Crystal record: SnGe7Si2 (R3m)

The starting structure is that of Ge (Fd-3m), with 1/10 of the Ge replaced by Sn and 1/5 of the Ge replaced by Si in one ordered arrangement.

Method
Structure relaxed by PBE in the program VASP. Relaxed separately: the machine-learned potential PET-MAD-S 1.6.

Computing times, on virtual CPUs of a shared server
Method | k-points | One run
PBE (VASP) | 9×9×9 | 2.5 min on 12 CPUs
revTPSS (VASP) | 9×9×9 | 18 min on 2 CPUs
PET-MAD-S 1.6 | n/a | under 1 s on 1 CPU
One run is the wall time to compute the 10-atom cell from scratch, at fixed geometry with those k-points, plus any analysis of its bands, orbitals and charges, which differs between methods.

The density of states is a broadened average over interpolated bands, and can be 20% or more from the value at the Fermi level itself.

Properties
Property | PBE | PET-MAD-S 1.6
Formation energy (eV/atom) | 0.053 | 0.047
Volume per atom (Å³) | 24.26 | 23.49
Bulk modulus (GPa) | n/a | 63
Density of states at E_F (states/eV per atom) | 0.05 | n/a

It has no band gap in PBE, and the states at the Fermi level are mainly Ge p and Ge s.

Stability
At 0 K, PET-MAD-S 1.6 finds no imaginary vibration in a supercell of 40 atoms. In PBE it is unstable against its elements.

Structure
The crystal is trigonal (R3m). Its primitive cell in POSCAR format:
SnGe7Si2
1.0
2.0448 -3.5417 0
-2.0448 -3.5417 0
0 2.3611 -16.7488
Si Ge Sn
2 7 1
Direct
0.3958 0.3958 0.1873
0.0484 0.0484 0.1452
0 0 0
0.6503 0.6503 0.951
0.6007 0.6007 0.8022
0.2511 0.2511 0.7533
0.2014 0.2014 0.6043
0.8517 0.8517 0.5552
0.8024 0.8024 0.4073
0.4481 0.4481 0.3442